Relaxed structures: ZnF2

The outermost plane of Zn on both faces of a (001) film of ZnF2 was replaced by Mg, Cd or Hg. The film has 15 atoms in its cell. They relaxed, at the in-plane lattice that an earlier step gave it.

A (001) film of ZnF2, about 8 Å thick, relaxed in PBEsol (VASP):
15
Lattice="4.721 0 0 0 4.721 0 0 0 19.2767" pbc="T T F"
F 3.676 1.045 6.466
F 1.045 3.676 6.466
Zn 2.361 2.361 6.671
Zn 0 0 7.969
F 1.391 1.391 8.118
F 3.33 3.33 8.118
F 3.789 0.932 9.638
Zn 2.361 2.361 9.638
F 0.932 3.789 9.638
F 1.391 1.391 11.159
F 3.33 3.33 11.159
Zn 0 0 11.307
Zn 2.361 2.361 12.605
F 3.676 1.045 12.811
F 1.045 3.676 12.811

A (001) film of ZnF2, about 8 Å thick, relaxed in LDA (SIESTA):
15
Lattice="4.721 0 0 0 4.721 0 0 0 19.2767" pbc="T T F"
F 3.672 1.049 6.566
F 1.049 3.672 6.566
Zn 2.361 2.361 6.763
Zn 0 0 8.017
F 1.388 1.388 8.166
F 3.333 3.333 8.166
F 3.79 0.931 9.638
Zn 2.361 2.361 9.638
F 0.931 3.79 9.638
F 1.388 1.388 11.11
F 3.333 3.333 11.11
Zn 0 0 11.259
Zn 2.361 2.361 12.514
F 3.672 1.049 12.71
F 1.049 3.672 12.71

A (001) film of ZnF2, about 8 Å thick, with Mg for the outermost Zn, relaxed in PBEsol (VASP):
15
Lattice="4.721 0 0 0 4.721 0 0 0 19.3454" pbc="T T F"
F 3.684 1.038 6.53
F 1.038 3.684 6.53
Mg 2.361 2.361 6.786
Zn 0 0 7.984
F 1.406 1.406 8.132
F 3.315 3.315 8.132
F 3.791 0.93 9.673
Zn 2.361 2.361 9.673
F 0.93 3.791 9.673
F 1.406 1.406 11.214
F 3.315 3.315 11.214
Zn 0 0 11.361
Mg 2.361 2.361 12.56
F 3.684 1.038 12.816
F 1.038 3.684 12.816

A (001) film of ZnF2, about 8 Å thick, with Mg for the outermost Zn, relaxed in LDA (SIESTA):
15
Lattice="4.721 0 0 0 4.721 0 0 0 19.3454" pbc="T T F"
F 3.691 1.03 6.614
F 1.03 3.691 6.614
Mg 2.361 2.361 6.834
Zn 0 0 8.044
F 1.405 1.405 8.179
F 3.316 3.316 8.179
F 3.794 0.927 9.673
Zn 2.361 2.361 9.673
F 0.927 3.794 9.673
F 1.405 1.405 11.166
F 3.316 3.316 11.166
Zn 0 0 11.302
Mg 2.361 2.361 12.511
F 3.691 1.03 12.732
F 1.03 3.691 12.732

A (001) film of ZnF2, about 8 Å thick, with Cd for the outermost Zn, relaxed in PBEsol (VASP):
15
Lattice="4.721 0 0 0 4.721 0 0 0 19.3454" pbc="T T F"
F 3.815 0.906 6.372
Cd 2.361 2.361 6.443
F 0.906 3.815 6.372
Zn 0 0 8.032
F 1.387 1.387 8.167
F 3.334 3.334 8.167
F 3.788 0.934 9.673
Zn 2.361 2.361 9.673
F 0.934 3.788 9.673
F 1.387 1.387 11.179
F 3.334 3.334 11.179
Zn 0 0 11.314
Cd 2.361 2.361 12.903
F 3.815 0.906 12.974
F 0.906 3.815 12.974

A (001) film of ZnF2, about 8 Å thick, with Cd for the outermost Zn, relaxed in LDA (SIESTA):
15
Lattice="4.721 0 0 0 4.721 0 0 0 19.3454" pbc="T T F"
F 3.808 0.913 6.468
Cd 2.361 2.361 6.544
F 0.913 3.808 6.468
Zn 0 0 8.078
F 1.381 1.381 8.218
F 3.34 3.34 8.218
F 3.786 0.935 9.673
Zn 2.361 2.361 9.673
F 0.935 3.786 9.673
F 1.381 1.381 11.128
F 3.34 3.34 11.128
Zn 0 0 11.267
Cd 2.361 2.361 12.801
F 3.808 0.913 12.877
F 0.913 3.808 12.877

A (001) film of ZnF2, about 8 Å thick, with Hg for the outermost Zn, relaxed in PBEsol (VASP):
15
Lattice="4.721 0 0 0 4.721 0 0 0 19.3454" pbc="T T F"
F 3.802 0.919 6.31
Hg 2.361 2.361 6.273
F 0.919 3.802 6.31
Zn 0 0 8.071
F 1.368 1.368 8.174
F 3.353 3.353 8.174
F 3.777 0.944 9.673
Zn 2.361 2.361 9.673
F 0.944 3.777 9.673
F 1.368 1.368 11.172
F 3.353 3.353 11.172
Zn 0 0 11.274
F 3.802 0.919 13.035
F 0.919 3.802 13.035
Hg 2.361 2.361 13.072

A (001) film of ZnF2, about 8 Å thick, with Hg for the outermost Zn, relaxed in LDA (SIESTA):
15
Lattice="4.721 0 0 0 4.721 0 0 0 19.3454" pbc="T T F"
F 3.815 0.906 6.425
Hg 2.361 2.361 6.428
F 0.906 3.815 6.425
Zn 0 0 8.103
F 1.366 1.366 8.233
F 3.355 3.355 8.233
F 3.779 0.942 9.673
Zn 2.361 2.361 9.673
F 0.942 3.779 9.673
F 1.366 1.366 11.112
F 3.355 3.355 11.112
Zn 0 0 11.243
F 3.815 0.906 12.92
Hg 2.361 2.361 12.918
F 0.906 3.815 12.92
